Relaxed structures: NbWS4

Sheets with different numbers of (100) layers were taken from layered NbWS4, stacked as in the bulk. Indices refer to the conventional cell of the ordered crystal (Pmma). On the hexagonal axes of the simpler crystal in which Nb and W aren't told apart, (100) is of the type {0001}. Each sheet stands free in vacuum, and its atoms and in-plane lattice relaxed.

NbWS4 (Pmma), relaxed in r2SCAN+D3(BJ) (VASP):
{"group": "Pmma", "cell": {"a": 12.193, "b": 3.254, "c": 5.65}, "sites": [["Nb", "2e", 0.25, 0, 0.172], ["S", "4i", 0.1249, 0, 0.8281], ["S", "4j", 0.1218, 0.5, 0.3385], ["W", "2f", 0.25, 0.5, 0.6622]]}

NbWS4 (Pmma), relaxed in rev-vdW-DF2 (Quantum ESPRESSO):
{"group": "Pmma", "cell": {"a": 12.206, "b": 3.253, "c": 5.647}, "sites": [["Nb", "2e", 0.25, 0, 0.1709], ["S", "4i", 0.1234, 0, 0.8281], ["S", "4j", 0.1207, 0.5, 0.3381], ["W", "2f", 0.25, 0.5, 0.6628]]}

NbWS4 (Pmma), relaxed in optB88-vdW (CP2K):
{"group": "Pmma", "cell": {"a": 12.316, "b": 3.278, "c": 5.694}, "sites": [["Nb", "2e", 0.25, 0, 0.171], ["S", "4i", 0.1247, 0, 0.8268], ["S", "4j", 0.1217, 0.5, 0.3392], ["W", "2f", 0.25, 0.5, 0.6623]]}

A sheet of NbWS4 (Pmma), 1 layer, relaxed in r2SCAN+D3(BJ) (VASP):
6
Lattice="3.2626 0 0 0 5.6639 0 0 0 16.1558" pbc="T T F"
S 1.631 3.747 6.516
S 0 0.975 6.553
W 1.631 1.916 8.078
Nb 0 4.688 8.078
S 0 0.975 9.603
S 1.631 3.747 9.64

A sheet of NbWS4 (Pmma), 1 layer, relaxed in rev-vdW-DF2 (Quantum ESPRESSO):
6
Lattice="3.2584 0 0 0 5.6552 0 0 0 16.1558" pbc="T T F"
S 0 0.972 6.535
S 1.629 3.742 6.503
W 1.629 1.908 8.078
Nb 0 4.686 8.078
S 0 0.972 9.62
S 1.629 3.742 9.653

A sheet of NbWS4 (Pmma), 1 layer, relaxed in optB88-vdW (CP2K):
6
Lattice="3.2808 0 0 0 5.6968 0 0 0 16.1558" pbc="T T F"
S 0 0.986 6.537
S 1.64 3.763 6.5
W 1.64 1.924 8.078
Nb 0 4.719 8.078
S 0 0.986 9.619
S 1.64 3.763 9.656

A sheet of NbWS4 (Pmma), 2 layers, relaxed in r2SCAN+D3(BJ) (VASP):
12
Lattice="3.2582 0 0 0 5.6572 0 0 0 22.2494" pbc="T T F"
S 0 0.975 6.539
S 1.629 3.743 6.501
W 1.629 1.913 8.068
Nb 0 4.684 8.066
S 0 0.973 9.589
S 1.629 3.744 9.627
S 1.629 1.913 12.623
S 0 4.684 12.66
Nb 0 0.973 14.183
W 1.629 3.744 14.182
S 1.629 1.915 15.748
S 0 4.682 15.711

A sheet of NbWS4 (Pmma), 2 layers, relaxed in rev-vdW-DF2 (Quantum ESPRESSO):
12
Lattice="3.2558 0 0 0 5.6508 0 0 0 22.2494" pbc="T T F"
S 0 0.974 6.52
S 1.628 3.739 6.488
W 1.628 1.906 8.068
Nb 0 4.685 8.066
S 0 0.971 9.609
S 1.628 3.741 9.641
S 1.628 1.91 12.609
S 0 4.68 12.641
Nb 0 0.966 14.184
W 1.628 3.745 14.181
S 0 4.677 15.729
S 1.628 1.912 15.762

A sheet of NbWS4 (Pmma), 2 layers, relaxed in optB88-vdW (CP2K):
12
Lattice="3.2797 0 0 0 5.695 0 0 0 22.2494" pbc="T T F"
S 0 0.988 6.503
S 1.64 3.761 6.465
W 1.64 1.923 8.048
Nb 0 4.719 8.045
S 0 0.985 9.587
S 1.64 3.763 9.623
S 1.64 1.932 12.626
S 0 4.71 12.663
Nb 0 0.975 14.204
W 1.64 3.772 14.202
S 0 4.707 15.746
S 1.64 1.934 15.784
